Relaxed structures: FeBi2Se4

Biaxial strain was applied to a sheet of FeBi2Se4 in its plane. Positive strain is tensile. Only the atoms relaxed in the strained cells.

A sheet of FeBi2Se4, spin-polarized, relaxed in LDA (VASP):
7
Lattice="3.9271 0 0 -1.9635 3.4009 0 0 0 23.0323" pbc="T T F"
Se 0 0 6.571
Bi 0 2.267 8.199
Se 1.964 1.134 10.233
Fe 0 0 11.516
Se 0 2.267 12.799
Bi 1.964 1.134 14.834
Se 0 0 16.462

A sheet of FeBi2Se4, +1.5% biaxial strain in its plane, spin-polarized, relaxed in LDA (VASP):
7
Lattice="3.9854 0 0 -1.9927 3.4515 0 0 0 23.0323" pbc="T T F"
Se 0 0 6.651
Bi 0 2.301 8.247
Se 1.993 1.15 10.255
Fe 0 0 11.516
Se 0 2.301 12.777
Bi 1.993 1.15 14.786
Se 0 0 16.382

A sheet of FeBi2Se4, +3% biaxial strain in its plane, spin-polarized, relaxed in LDA (VASP):
7
Lattice="4.0443 0 0 -2.0222 3.5025 0 0 0 23.0323" pbc="T T F"
Se 0 0 6.73
Bi 0 2.335 8.294
Se 2.022 1.167 10.278
Fe 0 0 11.516
Se 0 2.335 12.754
Bi 2.022 1.167 14.738
Se 0 0 16.302

A sheet of FeBi2Se4, +6% biaxial strain in its plane, spin-polarized, relaxed in LDA (VASP):
7
Lattice="4.1621 0 0 -2.0811 3.6045 0 0 0 23.0323" pbc="T T F"
Se 0 0 6.901
Bi 0 2.403 8.398
Se 2.081 1.202 10.333
Fe 0 0 11.516
Se 0 2.403 12.7
Bi 2.081 1.202 14.635
Se 0 0 16.131
